Relaxed structures: Li2PbTiO4

Hydrostatic pressure was applied to Li2PbTiO4. The atoms and the lattice relaxed at each pressure.

Li2PbTiO4 (I-4m2), unstable to distortion according to a learned potential, relaxed in PBE (Quantum ESPRESSO):
{"group": "I-4m2", "cell": {"a": 4.115, "c": 11.993}, "sites": [["Li", "2a", 0, 0, 0], ["Li", "2d", 0, 0.5, 0.75], ["O", "4e", 0, 0, 0.2541], ["O", "4f", 0, 0.5, 0.0851], ["Pb", "2b", 0, 0, 0.5], ["Ti", "2c", 0, 0.5, 0.25]]}

Li2PbTiO4 (I-4m2), at 2 GPa, relaxed in PBE (Quantum ESPRESSO):
{"group": "I-4m2", "cell": {"a": 4.103, "c": 11.849}, "sites": [["Li", "2a", 0, 0, 0], ["Li", "2d", 0, 0.5, 0.75], ["O", "4e", 0, 0, 0.2539], ["O", "4f", 0, 0.5, 0.0842], ["Pb", "2b", 0, 0, 0.5], ["Ti", "2c", 0, 0.5, 0.25]]}

Li2PbTiO4 (I-4m2), at 4 GPa, relaxed in PBE (Quantum ESPRESSO):
{"group": "I-4m2", "cell": {"a": 4.093, "c": 11.712}, "sites": [["Li", "2a", 0, 0, 0], ["Li", "2d", 0, 0.5, 0.75], ["O", "4e", 0, 0, 0.2536], ["O", "4f", 0, 0.5, 0.0832], ["Pb", "2b", 0, 0, 0.5], ["Ti", "2c", 0, 0.5, 0.25]]}

Li2PbTiO4 (I-4m2), at 6 GPa, relaxed in PBE (Quantum ESPRESSO):
{"group": "I-4m2", "cell": {"a": 4.084, "c": 11.576}, "sites": [["Li", "2a", 0, 0, 0], ["Li", "2d", 0, 0.5, 0.75], ["O", "4e", 0, 0, 0.2533], ["O", "4f", 0, 0.5, 0.0822], ["Pb", "2b", 0, 0, 0.5], ["Ti", "2c", 0, 0.5, 0.25]]}
